Relaxed structures: Nb2C

In Nb2C, every Nb atom was replaced by Mo, Ta or W. Each began in the structure of Nb2C, and the atoms and the lattice relaxed within its symmetry.

Nb2C (Pnnm), relaxed in mBEEF (VASP):
{"group": "Pnnm", "cell": {"a": 4.902, "b": 5.49, "c": 3.061}, "sites": [["C", "2a", 0, 0, 0], ["Nb", "4g", 0.2417, 0.3467, 0]]}

Nb2C (Pnnm), relaxed in r2SCAN+D3(BJ)+SOC (our DFT code):
{"group": "Pnnm", "cell": {"a": 4.919, "b": 5.503, "c": 3.066}, "sites": [["C", "2a", 0, 0, 0], ["Nb", "4g", 0.2413, 0.3462, 0]]}

Nb2C (Pnnm), relaxed in HSE06 (our DFT code):
{"group": "Pnnm", "cell": {"a": 4.919, "b": 5.508, "c": 3.056}, "sites": [["C", "2a", 0, 0, 0], ["Nb", "4g", 0.2432, 0.3471, 0]]}

Nb2C (Pnnm), relaxed in optB88-vdW (CP2K):
{"group": "Pnnm", "cell": {"a": 4.93, "b": 5.532, "c": 3.089}, "sites": [["C", "2a", 0, 0, 0], ["Nb", "4g", 0.24, 0.3463, 0]]}

Mo2C (Pnnm), relaxed in r2SCAN+D3(BJ)+SOC (our DFT code):
{"group": "Pnnm", "cell": {"a": 4.681, "b": 5.225, "c": 3.008}, "sites": [["C", "2a", 0, 0, 0], ["Mo", "4g", 0.2408, 0.3451, 0]]}

Mo2C (Pnnm), relaxed in HSE06 (our DFT code):
{"group": "Pnnm", "cell": {"a": 4.655, "b": 5.22, "c": 2.999}, "sites": [["C", "2a", 0, 0, 0], ["Mo", "4g", 0.2422, 0.3446, 0]]}

Ta2C (Pnnm), relaxed in r2SCAN (our DFT code):
{"group": "Pnnm", "cell": {"a": 4.903, "b": 5.511, "c": 3.059}, "sites": [["C", "2a", 0, 0, 0], ["Ta", "4g", 0.2417, 0.3447, 0]]}

Ta2C (Pnnm), relaxed in PBEsol (our DFT code):
{"group": "Pnnm", "cell": {"a": 4.887, "b": 5.468, "c": 3.046}, "sites": [["C", "2a", 0, 0, 0], ["Ta", "4g", 0.2419, 0.3438, 0]]}

Ta2C (Pnnm), relaxed in r2SCAN+D3(BJ)+SOC (our DFT code):
{"group": "Pnnm", "cell": {"a": 4.886, "b": 5.483, "c": 3.05}, "sites": [["C", "2a", 0, 0, 0], ["Ta", "4g", 0.2416, 0.3444, 0]]}

Ta2C (Pnnm), relaxed in HSE06 (our DFT code):
{"group": "Pnnm", "cell": {"a": 4.897, "b": 5.507, "c": 3.05}, "sites": [["C", "2a", 0, 0, 0], ["Ta", "4g", 0.2427, 0.3456, 0]]}

W2C (Pnnm), relaxed in mBEEF (VASP):
{"group": "Pnnm", "cell": {"a": 4.654, "b": 5.221, "c": 3.001}, "sites": [["C", "2a", 0, 0, 0], ["W", "4g", 0.2404, 0.3414, 0]]}

W2C (Pnnm), relaxed in r2SCAN+D3(BJ)+SOC (our DFT code):
{"group": "Pnnm", "cell": {"a": 4.674, "b": 5.253, "c": 3.007}, "sites": [["C", "2a", 0, 0, 0], ["W", "4g", 0.2406, 0.3406, 0]]}

W2C (Pnnm), relaxed in HSE06 (our DFT code):
{"group": "Pnnm", "cell": {"a": 4.661, "b": 5.256, "c": 3.011}, "sites": [["C", "2a", 0, 0, 0], ["W", "4g", 0.2414, 0.3412, 0]]}

W2C (Pnnm), relaxed in optB88-vdW (CP2K):
{"group": "Pnnm", "cell": {"a": 4.703, "b": 5.286, "c": 3.031}, "sites": [["C", "2a", 0, 0, 0], ["W", "4g", 0.24, 0.341, 0]]}

Mo2C (Pnnm), held on the lattice of Nb2C, relaxed in r2SCAN (our DFT code):
{"group": "Pnnm", "cell": {"a": 4.94, "b": 5.526, "c": 3.079}, "sites": [["C", "2a", 0, 0, 0], ["Mo", "4g", 0.2466, 0.8414, 0.5]]}

Mo2C (Pnnm), held on the lattice of Nb2C, relaxed in PBEsol (our DFT code):
{"group": "Pnnm", "cell": {"a": 4.905, "b": 5.47, "c": 3.06}, "sites": [["C", "2a", 0, 0, 0], ["Mo", "4g", 0.2473, 0.8404, 0.5]]}

Mo2C (Pnnm), held on the lattice of Nb2C, relaxed in r2SCAN+D3(BJ)+SOC (our DFT code):
{"group": "Pnnm", "cell": {"a": 4.918, "b": 5.503, "c": 3.066}, "sites": [["C", "2a", 0, 0, 0], ["Mo", "4g", 0.248, 0.8414, 0.5]]}

Mo2C (Pnnm), held on the lattice of Nb2C, relaxed in HSE06 (our DFT code):
{"group": "Pnnm", "cell": {"a": 4.918, "b": 5.508, "c": 3.057}, "sites": [["C", "2a", 0, 0, 0], ["Mo", "4g", 0.2459, 0.8415, 0.5]]}
